Relaxed structures from a DFT study of Ga on Ta's site in LiTaO3 (R3c)

They can include metastable forms and reference structures, such as a clean host or a free molecule. Learned potentials proposed many of the starting structures, and made any amorphous part.

A periodic cell (GaLi16O48Ta15, charge -2), relaxed in HSE06:
80
Lattice="5.1374 -8.8982 0 -5.1374 -8.8982 0 -5.1374 -2.9661 -9.201" pbc="T T T"
Li -0.002 -11.857 -8.98
Ta -5.14 -14.83 -8.475
Ta -7.736 -10.384 -8.464
Ta -2.551 -10.404 -8.464
Ta -5.12 -5.898 -8.465
O -4.179 -19.505 -7.509
O -4.147 -16.144 -7.507
O -1.64 -15.058 -7.525
O -6.769 -15.022 -7.507
O -4.485 -13.309 -7.511
O -6.687 -11.685 -7.516
O -1.561 -11.659 -7.513
O -4.205 -10.59 -7.513
O -7.07 -8.85 -7.517
O -1.941 -8.837 -7.53
O -4.13 -7.244 -7.513
O -4.528 -4.42 -7.51
Li -2.443 -13.313 -6.853
Li -5.136 -8.895 -6.916
Li -0.024 -9.007 -6.846
Li -2.652 -4.37 -6.831
Ta -2.578 -16.309 -6.184
Ta -5.129 -11.874 -6.187
Ga -0.001 -11.862 -6.179
Ta -2.563 -7.406 -6.183
O -3.549 -17.622 -5.207
O -3.208 -14.797 -5.222
O -6.128 -13.171 -5.221
O -1.047 -13.177 -5.206
O -3.515 -12.052 -5.197
O -5.767 -10.335 -5.219
O -0.611 -10.305 -5.197
O -3.567 -8.723 -5.215
O -6.069 -7.623 -5.214
O -0.937 -7.618 -5.219
O -3.207 -5.904 -5.21
O -3.482 -3.214 -5.199
Li -0.009 -14.771 -4.676
Li -2.602 -1.518 -4.664
Li -2.516 -10.39 -4.646
Li 0.003 -5.924 -4.51
Ta -2.493 -13.333 -3.929
Ta -0.023 -8.964 -3.925
Ta -5.14 -8.897 -3.884
Ta -2.615 -4.389 -3.924
O -1.628 -17.994 -2.907
O -1.556 -14.662 -2.899
O -4.18 -13.575 -2.939
O 0.934 -13.556 -2.894
O -1.934 -11.816 -2.894
O -4.144 -10.205 -2.907
O 1.008 -10.209 -2.893
O -1.648 -9.111 -2.902
O -4.496 -7.378 -2.911
O 0.612 -7.384 -2.936
O -1.563 -5.732 -2.938
O -1.923 -2.907 -2.907
Li 0.002 -11.863 -2.282
Li -2.522 -7.375 -2.272
Li 2.517 -7.392 -2.269
Li 0.02 -3.015 -2.286
Ta 0.001 -14.841 -1.586
Ta -2.573 -10.368 -1.583
Ta 2.579 -10.38 -1.583
Ta -0.001 -5.929 -1.634
O -0.993 -16.136 -0.605
O -0.624 -13.302 -0.612
O -3.564 -11.687 -0.612
O 1.57 -11.685 -0.608
O -0.934 -10.589 -0.606
O -3.204 -8.861 -0.605
O 1.94 -8.858 -0.614
O -1.021 -7.227 -0.639
O 1.635 -6.17 -0.636
O -3.505 -6.14 -0.609
O -0.608 -4.398 -0.633
O -0.937 -1.688 -0.602
Li -0.01 -8.855 -0.023
Li -2.521 -4.451 0.001
Li 2.548 -4.482 -0.011

A periodic cell (GaLi16O48Ta15), relaxed in HSE06:
80
Lattice="5.1374 -8.8982 0 -5.1374 -8.8982 0 -5.1374 -2.9661 -9.201" pbc="T T T"
Li -7.647 -7.406 -9.199
Li -5.134 -11.887 -9.141
Li -2.594 -7.417 -9.146
Ta -5.148 -14.846 -8.491
Ta -2.576 -10.403 -8.472
Ta -5.103 -5.875 -8.498
Ta -7.736 -10.388 -8.444
O -1.611 -15.031 -7.554
O -4.512 -4.337 -7.622
O -4.208 -19.421 -7.49
O -4.112 -16.088 -7.461
O -6.785 -15.047 -7.511
O -4.55 -13.299 -7.489
O -1.66 -11.745 -7.502
O -4.237 -10.607 -7.513
O -1.951 -8.877 -7.503
O -7.045 -8.837 -7.512
O -4.117 -7.219 -7.521
O -6.747 -11.689 -7.447
Li -7.753 -13.385 -7
Li -2.644 -13.388 -6.992
Li -5.119 -8.889 -6.87
Li 0.006 -8.862 -6.852
Ga -0.116 -11.681 -6.451
Ta -2.495 -16.306 -6.208
Ta -5.146 -11.861 -6.17
Ta -2.573 -7.425 -6.195
O -2.958 -14.656 -5.257
O -3.534 -17.525 -5.188
O -6.236 -13.119 -5.193
O -3.479 -12.097 -5.209
O -5.759 -10.331 -5.199
O -0.637 -10.235 -5.234
O -3.558 -8.731 -5.205
O -6.016 -7.639 -5.219
O -0.92 -7.566 -5.235
O -3.189 -5.913 -5.193
O -0.335 -13.067 -5.063
O 0.981 -12.365 -4.938
Li -2.524 -10.394 -4.635
Li -5.078 -6.027 -4.538
Li 0.011 -5.973 -4.543
Li -2.485 -19.059 -4.424
Ta -0.055 -8.915 -3.962
Ta -2.647 -13.335 -3.801
Ta -5.107 -8.91 -3.849
Ta -2.578 -4.554 -3.83
Li 0.065 -11.889 -3.152
O -1.897 -11.786 -2.96
O 0.612 -7.306 -2.953
O -2.047 -2.904 -3.008
O -1.632 -18.017 -2.926
O -1.568 -14.615 -2.879
O -4.232 -13.531 -2.919
O -4.118 -10.215 -2.893
O 1.014 -10.162 -2.949
O -1.638 -9.085 -2.894
O -4.52 -7.379 -2.885
O -1.586 -5.798 -2.868
O 0.971 -13.637 -2.782
Li 2.541 -7.434 -2.32
Li -2.601 -7.454 -2.217
Li -0.06 -2.944 -2.226
Ta -2.517 -10.38 -1.578
Ta 2.512 -10.396 -1.584
Ta -0.018 -14.832 -1.517
Ta 0.003 -6.01 -1.532
O -0.605 -4.417 -0.659
O -0.942 -1.736 -0.692
O -1.013 -16.191 -0.59
O -3.543 -11.693 -0.637
O 1.582 -11.692 -0.565
O -0.935 -10.572 -0.558
O 1.909 -8.862 -0.624
O -3.169 -8.845 -0.61
O -0.989 -7.271 -0.562
O -3.503 -6.161 -0.57
O 1.654 -6.151 -0.611
O -0.662 -13.356 -0.512
Li -5.129 -8.956 -0.061

A periodic cell (GaLi16O48Ta15, charge +2, net moment 2 μB), relaxed in HSE06:
80
Lattice="5.1374 -8.8982 0 -5.1374 -8.8982 0 -5.1374 -2.9661 -9.201" pbc="T T T"
Li -2.716 -16.349 -9.159
Li -5.116 -11.919 -9.135
Li -2.542 -7.425 -9.139
Ta -5.251 -6.213 -8.663
Ta -5.167 -14.817 -8.47
Ta -7.699 -10.366 -8.455
Ta -2.538 -10.38 -8.444
O -4.219 -19.325 -7.559
O -4.115 -16.083 -7.492
O -1.648 -15.055 -7.535
O -6.787 -15.036 -7.497
O -4.528 -13.27 -7.523
O -6.709 -11.656 -7.45
O -1.484 -11.659 -7.503
O -4.173 -10.597 -7.471
O -7.062 -8.835 -7.51
O -1.915 -8.831 -7.516
O -4.147 -7.275 -7.519
O -4.55 -4.601 -7.299
Li -2.585 -13.34 -7.063
Li -5.134 -17.613 -6.931
Li -7.574 -13.325 -6.765
Li -5.139 -8.918 -6.815
Ga 0.002 -11.359 -6.301
Ta -2.552 -16.307 -6.16
O -0.059 -13.414 -6.182
Ta -5.111 -11.85 -6.172
Ta -2.581 -7.427 -6.168
O -3.522 -3.153 -5.325
O -3.596 -17.585 -5.204
O -3.068 -14.702 -5.204
O -6.15 -13.151 -5.201
O -3.435 -12.119 -5.207
O -5.744 -10.341 -5.183
O -3.575 -8.72 -5.196
O -6.059 -7.649 -5.2
O -0.944 -7.619 -5.2
O -3.169 -5.879 -5.203
O -0.744 -10.304 -5.068
Li -0.065 -5.979 -4.657
Li -2.601 -10.407 -4.544
Li 2.599 -10.27 -4.462
Li -5.039 -6.103 -4.471
Ta -5.135 -8.906 -3.858
Ta -0.065 -8.943 -3.885
Ta -2.541 -4.483 -3.837
Ta -2.776 -13.34 -3.741
O -1.545 -14.584 -2.978
O 0.905 -13.532 -2.971
O -1.619 -18.022 -2.881
O -1.961 -11.832 -2.912
O -4.119 -10.207 -2.891
O 1.018 -10.159 -2.878
O -4.517 -7.346 -2.932
O 0.663 -7.333 -2.936
O -1.583 -5.795 -2.907
O -1.962 -2.906 -2.929
O -4.326 -13.498 -2.815
O -1.644 -9.077 -2.822
Li -5.21 -11.762 -2.363
Li -2.508 -16.325 -2.296
Li -0.023 -11.84 -2.292
Li -2.633 -7.411 -2.288
Ta -0.001 -14.805 -1.586
Ta 0.01 -6.122 -1.584
Ta -2.589 -10.364 -1.535
Ta 2.543 -10.382 -1.547
O -1.046 -16.1 -0.663
O -3.492 -6.163 -0.655
O -0.62 -13.295 -0.602
O -3.614 -11.694 -0.558
O 1.545 -11.688 -0.604
O -0.949 -10.603 -0.597
O 1.965 -8.858 -0.563
O -1.003 -7.336 -0.591
O 1.611 -6.138 -0.589
O -0.773 -4.541 -0.629
O -0.927 -1.745 -0.583
O -3.245 -8.893 -0.53
Li -0.07 -17.747 -0.074

A periodic cell (GaLi16O48Ta15, charge +3, net moment 1 μB), relaxed in DD-RSH-CAM:
80
Lattice="5.1374 -8.8982 0 -5.1374 -8.8982 0 -5.1374 -2.9661 -9.201" pbc="T T T"
Li -5.112 -11.956 -9.192
Li -7.712 -16.105 -9.127
Ta -2.784 -10.08 -8.73
Ta -7.652 -10.397 -8.555
Ta -5.271 -6.14 -8.562
Ta -5.164 -14.841 -8.501
Li -5.232 -17.767 -8.016
O -4.241 -19.426 -7.68
O -4.152 -16.147 -7.528
O -6.786 -15.07 -7.512
O -1.692 -15.123 -7.468
O -4.558 -13.303 -7.54
O -6.688 -11.657 -7.497
O -4.144 -10.595 -7.509
O -7.102 -8.886 -7.53
O -1.96 -8.877 -7.5
O -4.152 -7.214 -7.488
O -4.736 -4.45 -7.296
Li -2.845 -13.644 -6.814
Li -5.129 -8.907 -6.796
Li -2.596 -4.409 -6.779
O -0.566 -12.841 -6.515
Ta -2.609 -16.412 -6.198
Ta -5.128 -11.883 -6.214
Ta -2.518 -7.402 -6.162
Ga 0.814 -10.627 -5.899
O -0.742 -13.472 -5.435
O -3.39 -12.203 -5.326
O -3.58 -17.839 -5.243
O -3.177 -14.855 -5.192
O -6.102 -13.136 -5.189
O -5.662 -10.366 -5.192
O -3.579 -8.668 -5.191
O -6.147 -7.728 -5.19
O -3.137 -5.833 -5.229
O -0.96 -7.583 -5.105
O -3.323 -3.023 -5.149
O -0.697 -10.295 -4.998
Li -5.179 -14.832 -4.776
Li -2.564 -10.443 -4.79
Li -4.987 -6.173 -4.652
Li -7.445 -10.382 -4.309
Ta -5.101 -8.941 -3.881
Ta -2.641 -4.327 -3.933
Ta -2.723 -13.336 -3.821
Ta -0.145 -8.899 -3.793
O -1.587 -14.619 -2.971
O -1.598 -18.06 -2.896
O -4.287 -13.476 -2.901
O 0.904 -13.522 -2.93
O -1.996 -11.852 -2.908
O -4.131 -10.226 -2.883
O -4.557 -7.349 -2.949
O 0.657 -7.287 -2.921
O -1.626 -5.724 -2.908
Li -2.533 -16.349 -2.812
O 0.993 -10.062 -2.768
O -1.686 -9.059 -2.789
O -1.961 -2.898 -2.827
Li -0.017 -11.785 -2.331
Li -2.706 -7.407 -2.33
Li -0.076 -2.894 -2.324
Ta -0.165 -5.978 -1.75
Ta -0.025 -14.81 -1.663
Ta -2.618 -10.409 -1.55
Ta 2.565 -10.355 -1.508
O -3.542 -6.176 -0.667
O -0.619 -13.354 -0.561
O 1.538 -11.655 -0.584
O -0.978 -10.662 -0.619
O -3.201 -8.873 -0.594
O -0.988 -7.261 -0.638
O 1.541 -5.918 -0.62
O -0.735 -4.444 -0.613
O -1.023 -16.048 -0.518
O -3.66 -11.627 -0.508
O 2.024 -8.806 -0.48
O -0.968 -1.686 -0.488
Li 2.43 -13.37 -0.043
Li -5.072 -8.836 -0.032

A periodic cell (GaLi16O48Ta15, charge +2), relaxed in DD-RSH-CAM:
80
Lattice="5.1374 -8.8982 0 -5.1374 -8.8982 0 -5.1374 -2.9661 -9.201" pbc="T T T"
Li -2.668 -16.351 -9.188
Li -5.148 -11.906 -9.138
Li -2.542 -7.393 -9.137
Ta -5.189 -6.118 -8.553
Ta -5.151 -14.823 -8.49
Ta -2.601 -10.373 -8.5
Ta -7.728 -10.351 -8.434
O -1.574 -11.719 -7.582
O -4.238 -19.281 -7.527
O -4.059 -16.037 -7.489
O -6.751 -15.117 -7.503
O -4.572 -13.274 -7.519
O -4.2 -10.621 -7.493
O -1.916 -8.906 -7.5
O -7.087 -8.806 -7.504
O -4.123 -7.299 -7.506
O -1.556 -14.964 -7.411
O -6.722 -11.626 -7.442
O -4.319 -4.496 -7.405
Li -2.639 -13.332 -7.059
Li -5.109 -17.535 -6.939
Li -7.54 -13.378 -6.907
Li -5.15 -8.926 -6.852
Ga -0.213 -11.279 -6.446
Ta -5.137 -11.85 -6.169
Ta -2.578 -7.48 -6.175
Ta -2.529 -16.292 -6.144
O 0.363 -13.157 -6.089
O -3.761 -3.489 -5.459
O -3.583 -17.538 -5.175
O -3.089 -14.707 -5.172
O -6.189 -13.152 -5.215
O -3.467 -12.138 -5.2
O -5.737 -10.342 -5.183
O -3.569 -8.757 -5.182
O -6.052 -7.658 -5.181
O -0.919 -7.653 -5.231
O -3.129 -5.981 -5.158
O -0.735 -10.321 -5.052
Li -5.162 -14.894 -4.777
Li -2.597 -10.426 -4.517
Li -5.018 -6.106 -4.472
Li -2.494 -19.077 -4.43
Ta -5.114 -8.916 -3.855
Ta -0.068 -8.932 -3.882
Ta -2.565 -4.546 -3.848
Ta -2.798 -13.336 -3.725
O -1.573 -14.57 -2.952
O 0.891 -13.592 -2.97
O -2.053 -2.912 -3.008
O -1.618 -18.055 -2.903
O -1.991 -11.826 -2.9
O -4.121 -10.202 -2.865
O 1.016 -10.161 -2.909
O -4.54 -7.366 -2.911
O 0.599 -7.327 -2.902
O -4.343 -13.489 -2.797
O -1.638 -9.085 -2.821
O -1.61 -5.773 -2.84
Li -0.022 -11.86 -2.372
Li -2.533 -16.342 -2.343
Li -0.121 -2.864 -2.301
Li -2.646 -7.433 -2.228
Ta -0.014 -14.816 -1.574
Ta 2.533 -10.393 -1.566
Ta -0.026 -6.075 -1.558
Ta -2.583 -10.352 -1.527
O -1.067 -16.115 -0.671
O -0.614 -13.307 -0.592
O 1.542 -11.694 -0.614
O -0.958 -10.605 -0.58
O 1.936 -8.868 -0.61
O -1.028 -7.277 -0.555
O -3.515 -6.163 -0.634
O 1.6 -6.143 -0.589
O -0.952 -1.781 -0.627
O -3.597 -11.644 -0.52
O -3.218 -8.852 -0.547
O -0.685 -4.48 -0.544
Li 5.056 -8.916 -0.115

A periodic cell (GaLi16O48Ta15, charge +1, net moment 1 μB), relaxed in DD-RSH-CAM:
80
Lattice="5.1374 -8.8982 0 -5.1374 -8.8982 0 -5.1374 -2.9661 -9.201" pbc="T T T"
Li -5.13 -11.932 -9.18
Li -7.663 -7.394 -9.2
Li -2.587 -7.401 -9.149
Ta -5.153 -14.854 -8.478
Ta -7.717 -10.372 -8.457
Ta -2.62 -10.377 -8.487
Ta -5.122 -5.87 -8.485
O -4.224 -19.359 -7.568
O -4.568 -4.302 -7.62
O -4.105 -16.07 -7.47
O -6.785 -15.066 -7.526
O -1.619 -15.024 -7.532
O -4.591 -13.281 -7.521
O -1.729 -11.745 -7.528
O -4.251 -10.609 -7.514
O -1.987 -8.871 -7.511
O -7.066 -8.833 -7.511
O -4.119 -7.174 -7.496
O -6.781 -11.678 -7.422
Li -7.764 -13.391 -7.055
Li -2.696 -13.388 -7.033
Li -5.143 -17.703 -6.863
Li -5.123 -8.876 -6.89
Ga -0.172 -11.558 -6.609
Ta -2.495 -16.302 -6.196
Ta -5.171 -11.863 -6.173
Ta -2.581 -7.419 -6.18
O -0.6 -10.251 -5.282
O -3.541 -17.512 -5.185
O -2.986 -14.665 -5.241
O -6.207 -13.129 -5.167
O -3.502 -12.126 -5.21
O -5.752 -10.333 -5.2
O -3.573 -8.718 -5.205
O -6.028 -7.638 -5.212
O -0.934 -7.609 -5.241
O -3.156 -5.895 -5.175
O 0.055 -12.849 -5.12
O 1.226 -12.314 -5.043
Li -2.501 -10.411 -4.661
Li 0.017 -6.054 -4.586
Li -2.487 -19.068 -4.438
Li -5.04 -6.056 -4.428
Ta -0.04 -8.952 -3.96
Ta -5.112 -8.925 -3.869
Ta -2.75 -13.346 -3.77
Ta -2.497 -4.583 -3.766
O -1.936 -11.825 -2.972
O 1.028 -10.196 -2.959
O -2.011 -2.937 -2.96
O -1.631 -18.041 -2.934
O -1.541 -14.575 -2.942
O -4.305 -13.55 -2.88
O -4.13 -10.205 -2.889
O -1.631 -9.14 -2.924
O -4.542 -7.383 -2.896
O 0.589 -7.341 -2.94
O 0.985 -13.631 -2.834
O -1.582 -5.864 -2.822
Li 2.541 -7.446 -2.357
Li 0.008 -11.888 -2.303
Li -2.613 -7.504 -2.241
Li -0.08 -2.935 -2.193
Ta -2.548 -10.384 -1.598
Ta 2.522 -10.383 -1.589
Ta -0.005 -14.849 -1.537
Ta -0.015 -6.028 -1.508
O -0.952 -1.752 -0.688
O -1.03 -16.155 -0.609
O -0.624 -13.326 -0.578
O -3.57 -11.674 -0.623
O 1.541 -11.676 -0.608
O -0.934 -10.632 -0.626
O -3.147 -8.852 -0.626
O 1.916 -8.858 -0.64
O -3.495 -6.173 -0.607
O 1.651 -6.153 -0.62
O -0.601 -4.448 -0.614
O -0.982 -7.296 -0.532
Li -5.124 -8.955 -0.2

A periodic cell (GaLi16O48Ta15, net moment 2 μB), relaxed in DD-RSH-CAM:
80
Lattice="5.1374 -8.8982 0 -5.1374 -8.8982 0 -5.1374 -2.9661 -9.201" pbc="T T T"
Li 0.005 -11.861 -9.15
Li -7.689 -7.43 -9.161
Ta -5.121 -14.819 -8.484
Ta -7.755 -10.387 -8.458
Ta -2.555 -10.415 -8.462
Ta -5.125 -5.913 -8.456
O -1.577 -11.711 -7.557
O -4.215 -19.519 -7.51
O -4.112 -16.121 -7.525
O -6.745 -15.096 -7.521
O -1.616 -15.068 -7.508
O -4.529 -13.308 -7.499
O -6.715 -11.681 -7.513
O -4.207 -10.614 -7.519
O -7.104 -8.855 -7.506
O -1.929 -8.893 -7.485
O -4.11 -7.236 -7.511
O -4.482 -4.429 -7.514
Li -5.074 -17.773 -7.017
Li -7.685 -13.424 -6.997
Li -2.553 -13.348 -6.869
Li -5.156 -8.901 -6.904
Ga -0.08 -11.95 -6.379
Ta -2.57 -16.316 -6.18
Ta -5.156 -11.84 -6.19
Ta -2.568 -7.434 -6.188
O -3.611 -17.609 -5.226
O -3.193 -14.799 -5.217
O -6.237 -13.112 -5.232
O -1.049 -13.142 -5.215
O -3.573 -12.095 -5.188
O -0.73 -10.428 -5.166
O -5.755 -10.316 -5.227
O -3.589 -8.705 -5.214
O -0.944 -7.718 -5.202
O -6.086 -7.633 -5.2
O -3.148 -5.883 -5.228
O -3.587 -3.096 -5.16
Li 0.006 -14.731 -4.653
Li -5.052 -14.752 -4.52
Li -2.672 -10.407 -4.544
Li 2.546 -10.31 -4.544
Ta -2.494 -13.334 -3.942
Ta -5.137 -8.877 -3.877
Ta 0.028 -8.836 -3.832
Ta -2.514 -4.517 -3.834
O 1.015 -10.223 -2.963
O -1.627 -18.035 -2.919
O -1.536 -14.632 -2.911
O -4.191 -13.618 -2.93
O 0.952 -13.564 -2.945
O -1.954 -11.801 -2.919
O -4.107 -10.177 -2.929
O -1.59 -9.11 -2.875
O -4.509 -7.377 -2.9
O 0.664 -7.38 -2.875
O -1.533 -5.789 -2.907
O -1.948 -2.953 -2.904
Li -5.092 -11.896 -2.297
Li 0.005 -11.872 -2.309
Li -2.538 -7.443 -2.187
Li 2.607 -7.399 -2.237
Ta -0.003 -14.832 -1.588
Ta -2.565 -10.384 -1.581
Ta 2.586 -10.391 -1.579
Ta 0.049 -5.898 -1.537
O -1.015 -16.112 -0.621
O -0.595 -13.297 -0.625
O -3.58 -11.667 -0.614
O 1.56 -11.667 -0.614
O -0.948 -10.609 -0.595
O 1.956 -8.854 -0.641
O -3.176 -8.846 -0.624
O -1.007 -7.197 -0.612
O -3.511 -6.154 -0.612
O 1.657 -6.144 -0.588
O -0.603 -4.393 -0.611
O -0.946 -1.711 -0.606
Li -2.544 -13.343 0
Li -0.02 -8.864 0.001

A periodic cell (GaLi16O48Ta15, charge -1, net moment 1 μB), relaxed in DD-RSH-CAM:
80
Lattice="5.1374 -8.8982 0 -5.1374 -8.8982 0 -5.1374 -2.9661 -9.201" pbc="T T T"
Li -5.133 -11.865 -9.195
Li -2.602 -7.463 -9.192
Li -0.006 -11.881 -9.066
Ta -5.156 -14.842 -8.477
Ta -7.731 -10.384 -8.47
Ta -2.549 -10.409 -8.458
Ta -5.113 -5.891 -8.466
O -4.194 -19.471 -7.531
O -4.124 -16.099 -7.491
O -6.769 -15.046 -7.509
O -1.619 -15.036 -7.519
O -4.533 -13.293 -7.533
O -6.697 -11.655 -7.495
O -1.555 -11.662 -7.49
O -4.196 -10.613 -7.506
O -7.08 -8.835 -7.528
O -1.963 -8.839 -7.532
O -4.122 -7.221 -7.51
O -4.531 -4.385 -7.536
Li -2.601 -13.323 -6.995
Li -0.032 -8.957 -6.856
Li -5.121 -8.902 -6.912
Li -2.658 -4.393 -6.843
Ga 0.08 -11.776 -6.278
Ta -2.541 -16.319 -6.201
Ta -5.135 -11.879 -6.184
Ta -2.572 -7.42 -6.18
O -3.548 -17.561 -5.197
O -3.075 -14.724 -5.245
O -6.126 -13.159 -5.202
O -3.487 -12.102 -5.225
O -5.739 -10.341 -5.212
O -0.564 -10.302 -5.208
O -3.57 -8.719 -5.209
O -6.056 -7.648 -5.223
O -0.943 -7.637 -5.229
O -3.181 -5.906 -5.208
O -3.482 -3.215 -5.213
O -0.877 -13.184 -5.149
Li -2.491 -10.417 -4.684
Li 2.535 -10.412 -4.607
Li -5.083 -5.993 -4.578
Li -0.062 -5.978 -4.514
Ta -0.029 -8.96 -3.933
Ta -5.142 -8.917 -3.878
Ta -2.629 -4.384 -3.933
Ta -2.634 -13.35 -3.839
O 0.583 -7.339 -2.955
O -1.624 -18.015 -2.911
O -1.59 -14.627 -2.883
O 0.911 -13.572 -2.915
O -4.224 -13.54 -2.911
O -1.935 -11.819 -2.938
O -4.135 -10.195 -2.897
O 1.02 -10.172 -2.894
O -1.639 -9.124 -2.911
O -4.534 -7.365 -2.927
O -1.574 -5.712 -2.913
O -1.961 -2.902 -2.909
Li 0.005 -11.86 -2.289
Li -2.56 -7.387 -2.318
Li 2.496 -7.414 -2.278
Li -0.045 -2.986 -2.222
Ta -0.004 -14.842 -1.58
Ta -2.567 -10.369 -1.59
Ta 2.567 -10.385 -1.579
Ta -0.043 -5.967 -1.59
O -1.006 -16.12 -0.602
O -0.609 -13.306 -0.605
O -3.569 -11.675 -0.62
O 1.554 -11.671 -0.61
O -0.941 -10.615 -0.622
O -3.173 -8.86 -0.607
O 1.961 -8.857 -0.606
O -1.029 -7.248 -0.614
O -3.509 -6.156 -0.622
O 1.607 -6.185 -0.632
O -0.6 -4.404 -0.621
O -0.938 -1.716 -0.62
Li -2.524 -4.438 -0.028

A periodic cell (GaLi16O48Ta15, charge -2), relaxed in DD-RSH-CAM:
80
Lattice="5.1374 -8.8982 0 -5.1374 -8.8982 0 -5.1374 -2.9661 -9.201" pbc="T T T"
Li -0.002 -11.857 -8.985
Ta -5.139 -14.829 -8.473
Ta -7.733 -10.382 -8.464
Ta -2.553 -10.4 -8.465
Ta -5.122 -5.904 -8.468
O -4.17 -19.519 -7.51
O -4.138 -16.126 -7.503
O -1.628 -15.071 -7.52
O -6.759 -15.039 -7.504
O -4.506 -13.31 -7.507
O -6.681 -11.667 -7.513
O -1.552 -11.644 -7.513
O -4.195 -10.604 -7.509
O -7.086 -8.851 -7.514
O -1.959 -8.841 -7.525
O -4.123 -7.228 -7.509
O -4.545 -4.42 -7.51
Li -2.438 -13.311 -6.858
Li -0.025 -9.014 -6.851
Li -5.136 -8.895 -6.925
Li -2.658 -4.365 -6.837
Ta -2.576 -16.31 -6.184
Ta -5.131 -11.873 -6.186
Ga 0 -11.861 -6.176
Ta -2.563 -7.41 -6.183
O -3.556 -17.607 -5.205
O -3.189 -14.799 -5.217
O -6.134 -13.154 -5.217
O -1.054 -13.162 -5.202
O -3.523 -12.067 -5.197
O -5.751 -10.335 -5.216
O -0.595 -10.304 -5.194
O -3.574 -8.708 -5.211
O -6.078 -7.635 -5.211
O -0.948 -7.633 -5.215
O -3.19 -5.905 -5.209
O -3.49 -3.228 -5.195
Li -0.009 -14.768 -4.685
Li -2.513 -10.392 -4.658
Li -2.606 -1.52 -4.675
Li 0.004 -5.925 -4.516
Ta -2.491 -13.331 -3.928
Ta -0.024 -8.969 -3.928
Ta -5.14 -8.897 -3.883
Ta -2.617 -4.386 -3.925
O -1.618 -18.009 -2.904
O -1.549 -14.644 -2.897
O -4.173 -13.589 -2.937
O 0.944 -13.569 -2.89
O -1.95 -11.819 -2.892
O -4.137 -10.188 -2.903
O 1.014 -10.192 -2.889
O -1.636 -9.126 -2.899
O -4.513 -7.38 -2.907
O 0.595 -7.385 -2.935
O -1.555 -5.719 -2.936
O -1.942 -2.909 -2.903
Li 0.002 -11.863 -2.292
Li -2.52 -7.375 -2.28
Li 2.515 -7.39 -2.278
Li 0.018 -3.017 -2.294
Ta -0.001 -14.84 -1.586
Ta -2.571 -10.371 -1.585
Ta 2.578 -10.381 -1.584
Ta 0 -5.929 -1.632
O -1.001 -16.117 -0.6
O -0.606 -13.303 -0.609
O -3.572 -11.671 -0.61
O 1.562 -11.669 -0.606
O -0.944 -10.604 -0.604
O -3.182 -8.863 -0.601
O 1.958 -8.859 -0.612
O -1.027 -7.214 -0.639
O -3.515 -6.154 -0.608
O 1.624 -6.18 -0.637
O -0.594 -4.402 -0.635
O -0.949 -1.704 -0.597
Li -0.011 -8.854 -0.031
Li -2.519 -4.451 -0.007
Li 2.547 -4.484 -0.019

A periodic cell (GaLi16O48Ta15, charge +2, net moment 2 μB), relaxed in DD-RSH-CAM:
80
Lattice="5.1374 -8.8982 0 -5.1374 -8.8982 0 -5.1374 -2.9661 -9.201" pbc="T T T"
Li -5.107 -11.928 -9.163
Li -2.692 -16.352 -9.147
Li -2.531 -7.419 -9.133
Ta -5.233 -6.202 -8.647
Ta -5.15 -14.823 -8.481
Ta -2.556 -10.37 -8.459
Ta -7.711 -10.38 -8.442
O -4.22 -19.368 -7.546
O -4.113 -16.074 -7.488
O -6.763 -15.074 -7.511
O -1.641 -15.082 -7.541
O -4.551 -13.274 -7.523
O -1.525 -11.627 -7.512
O -4.189 -10.613 -7.487
O -7.094 -8.846 -7.498
O -1.942 -8.828 -7.519
O -4.142 -7.27 -7.515
O -6.741 -11.664 -7.426
O -4.568 -4.582 -7.284
Li -2.581 -13.352 -7.103
Li -5.133 -17.61 -6.964
Li -7.505 -13.427 -6.788
Li -5.142 -8.915 -6.828
Ga -0.039 -11.382 -6.316
Ta -2.547 -16.304 -6.161
O -0.158 -13.348 -6.223
Ta -5.112 -11.843 -6.181
Ta -2.578 -7.43 -6.174
O -3.608 -17.547 -5.191
O -3.064 -14.703 -5.203
O -6.177 -13.128 -5.205
O -3.468 -12.128 -5.194
O -5.706 -10.331 -5.192
O -3.578 -8.692 -5.187
O -6.071 -7.655 -5.199
O -0.957 -7.644 -5.198
O -3.134 -5.839 -5.243
O -3.485 -2.961 -5.167
O -0.722 -10.333 -5.048
Li -0.055 -6.008 -4.703
Li -2.542 -19.159 -4.489
Li -2.584 -10.424 -4.536
Li -4.998 -6.089 -4.498
Ta -0.052 -8.953 -3.887
Ta -5.132 -8.905 -3.864
Ta -2.51 -4.49 -3.816
Ta -2.787 -13.351 -3.743
O -1.554 -14.565 -2.966
O 0.919 -13.537 -2.998
O -1.608 -18.048 -2.89
O -1.999 -11.833 -2.91
O -4.122 -10.182 -2.88
O 1.037 -10.169 -2.886
O -4.535 -7.338 -2.939
O 0.63 -7.348 -2.917
O -1.586 -5.8 -2.884
O -1.939 -2.947 -2.865
O -4.326 -13.522 -2.814
O -1.628 -9.101 -2.821
Li -2.506 -16.348 -2.299
Li -0.036 -11.855 -2.305
Li -5.197 -11.76 -2.345
Li -2.647 -7.438 -2.266
Ta 0.003 -14.806 -1.594
Ta -0.002 -6.123 -1.573
Ta -2.582 -10.363 -1.54
Ta 2.557 -10.39 -1.55
O -1.05 -16.078 -0.668
O -0.593 -13.285 -0.62
O 1.551 -11.669 -0.589
O -0.957 -10.611 -0.594
O -3.225 -8.879 -0.55
O 1.982 -8.856 -0.581
O -1.011 -7.32 -0.566
O -3.511 -6.173 -0.644
O 1.596 -6.145 -0.591
O -0.734 -4.534 -0.609
O -0.933 -1.742 -0.563
O -3.617 -11.671 -0.547
Li -0.066 -17.738 -0.131
